Crystal record: Ag9Au5 (P3m1)

Ag9Au5 was built from Ag9In5 (P3m1; itself made from Ag by substitution) by replacing In by Au.

Method
PBEsol: plane-wave DFT (VASP), gave the structure
PET-OMAD-S: machine-learned potential, relaxed for itself

Computing times, on virtual CPUs of a shared server
Method | k-points | One run
PBEsol (VASP) | 11×11×1 | 3.1 min on 2 CPUs
PET-OMAD-S | n/a | under 1 s on 1 CPU
One run is the wall time to compute the 14-atom cell from scratch, at fixed geometry with those k-points, plus any analysis of its bands, orbitals and charges, which differs between methods.

The density of states is a broadened average over interpolated bands, and can be 20% or more from the value at the Fermi level itself.

Structure
The crystal is trigonal (P3m1). Its primitive cell in extended XYZ format, in Å:
14
Lattice="2.8568 0 0 -1.4284 2.4741 0 0 0 33.185" pbc="T T T"
Ag 1.428 0.825 1.145
Ag 0 0 8.313
Ag 1.428 0.825 10.657
Ag 0 0 13.004
Ag 0 0 22.566
Ag 1.428 0.825 24.912
Ag 0 0 27.269
Ag 1.428 0.825 29.628
Ag 0 0 31.986
Au 0 0 3.512
Au 1.428 0.825 5.946
Au 1.428 0.825 15.368
Au 0 0 17.785
Au 1.428 0.825 20.203

Properties
Property | Method and value
Formation energy (eV/atom) | PBEsol gives −0.024, PET-OMAD-S gives −0.007
Volume per atom (Å³) | PBEsol gives 16.75, PET-OMAD-S gives 16.74
Bulk modulus (GPa) | PET-OMAD-S gives 131
Density of states within 0.4 eV of E_F (states/eV per atom) | PBEsol gives 0.28

It has no band gap in PBEsol.

Stability
At 0 K, PET-OMAD-S finds no imaginary vibration in a supercell of 56 atoms.